Crystal record: Ge3Se2S4 (P-1)

This crystal was modelled from SnSe2 (P-3m1) by replacing 66.7% of the Se by S in an ordered pattern, then replacing Sn by Ge.

We optimised the atoms and lattice with plane-wave r2SCAN+D3(BJ) in VASP, keeping the symmetry. We then ran the hybrid HSE06@PBE (GPAW) on the result. For comparison we relaxed it with PBE+D3(BJ) (VASP) and the machine-learned potential PET-OMAD-S+D3(BJ).

Computing times, on virtual CPUs of a shared server
Method | k-points | One run
r2SCAN+D3(BJ) (VASP) | 5×5×4 | not given
r2SCAN+D3(BJ) (GPAW) | 5×5×4 | 4.3 min on 4 CPUs
PBE+D3(BJ) (VASP) | 5×5×4 | not given
GLLB-SC (GPAW) | 5×5×4 | 3.6 min on 2 CPUs
HSE06@PBE (GPAW) | 3×3×2 | 72 s on 2 CPUs
PET-OMAD-S+D3(BJ) | n/a | under 1 s on 1 CPU
One run is the wall time to compute the 9-atom cell from scratch, at fixed geometry with those k-points, plus any analysis of its bands, orbitals and charges, which differs between methods.

The formation energy's elemental references include the S8 molecule.

The crystal is triclinic, P-1 (No. 2), with a = 6.005 Å, b = 6.006 Å, c = 6.895 Å, α = 115.5°, β = 90.1°, γ = 120.0°. Its sites are S 2i (0.075, 0.484, 0.229), 2i (0.256, 0.181, 0.772); Se 2i (0.419, 0.166, 0.253); Ge 1a (0, 0, 0), 2i (0.672, 0.344, 0.000). Ge has 4 S at 2.39 to 2.42 and 2 Se at 2.52 to 2.55 Å.

At 0 K, PET-OMAD-S+D3(BJ) finds no imaginary vibration in a supercell of 72 atoms.

Property | r2SCAN+D3(BJ) | HSE06@PBE | PBE+D3(BJ) | PET-OMAD-S+D3(BJ)
Band gap (eV) | 0.60 | 0.95 | 0.23 | n/a
Formation energy (eV/atom) | −0.288 | n/a | −0.277 | −0.354
Volume per atom (Å³) | 20.74 | n/a | 20.32 | 19.05
Bulk modulus (GPa) | n/a | n/a | n/a | 48

In r2SCAN+D3(BJ) the gap is indirect; the valence edge is mainly Se p and S p; the conduction edge is mainly Ge s and S p.